Relaxed structures: HfZr3CN3

Biaxial strain was applied to HfZr3CN3 in the (0001) plane. Positive strain is tensile. The atoms and the rest of the lattice relaxed, so that the only stress is the imposed one.

HfZr3CN3 (R3m), -1.2% biaxial strain in the (0001) plane, relaxed in PBE (VASP):
{"group": "R3m", "cell": {"a": 3.221, "c": 32.283}, "sites": [["C", "3a", 0, 0, 0.0003], ["Hf", "3a", 0, 0, 0.1257], ["N", "3a", 0, 0, 0.2486], ["N", "3a", 0, 0, 0.4982], ["N", "3a", 0, 0, 0.7529], ["Zr", "3a", 0, 0, 0.3747], ["Zr", "3a", 0, 0, 0.6254], ["Zr", "3a", 0, 0, 0.8742]]}

HfZr3CN3 (R3m), +1.2% biaxial strain in the (0001) plane, relaxed in PBE (VASP):
{"group": "R3m", "cell": {"a": 3.299, "c": 31.733}, "sites": [["C", "3a", 0, 0, 0.0003], ["Hf", "3a", 0, 0, 0.1257], ["N", "3a", 0, 0, 0.2484], ["N", "3a", 0, 0, 0.4983], ["N", "3a", 0, 0, 0.753], ["Zr", "3a", 0, 0, 0.3748], ["Zr", "3a", 0, 0, 0.6252], ["Zr", "3a", 0, 0, 0.8743]]}

HfZr3CN3 (R3m), +2.4% biaxial strain in the (0001) plane, relaxed in PBE (VASP):
{"group": "R3m", "cell": {"a": 3.338, "c": 31.473}, "sites": [["C", "3a", 0, 0, 0.0003], ["Hf", "3a", 0, 0, 0.1257], ["N", "3a", 0, 0, 0.2483], ["N", "3a", 0, 0, 0.4983], ["N", "3a", 0, 0, 0.7531], ["Zr", "3a", 0, 0, 0.3748], ["Zr", "3a", 0, 0, 0.6251], ["Zr", "3a", 0, 0, 0.8744]]}

HfZr3CN3 (R3m), +2.4% biaxial strain in the (0001) plane, relaxed in r2SCAN (VASP):
{"group": "R3m", "cell": {"a": 3.33, "c": 31.434}, "sites": [["C", "3a", 0, 0, 0.9996], ["Hf", "3a", 0, 0, 0.8742], ["N", "3a", 0, 0, 0.2465], ["N", "3a", 0, 0, 0.502], ["N", "3a", 0, 0, 0.7519], ["Zr", "3a", 0, 0, 0.1257], ["Zr", "3a", 0, 0, 0.3749], ["Zr", "3a", 0, 0, 0.6252]]}

HfZr3CN3 (R3m), +2.4% biaxial strain in the (0001) plane, other dimensions held, relaxed in PBE (VASP):
{"group": "R3m", "cell": {"a": 3.338, "c": 32.002}, "sites": [["C", "3a", 0, 0, 0.0003], ["Hf", "3a", 0, 0, 0.1257], ["N", "3a", 0, 0, 0.2483], ["N", "3a", 0, 0, 0.4982], ["N", "3a", 0, 0, 0.7532], ["Zr", "3a", 0, 0, 0.3746], ["Zr", "3a", 0, 0, 0.6253], ["Zr", "3a", 0, 0, 0.8743]]}
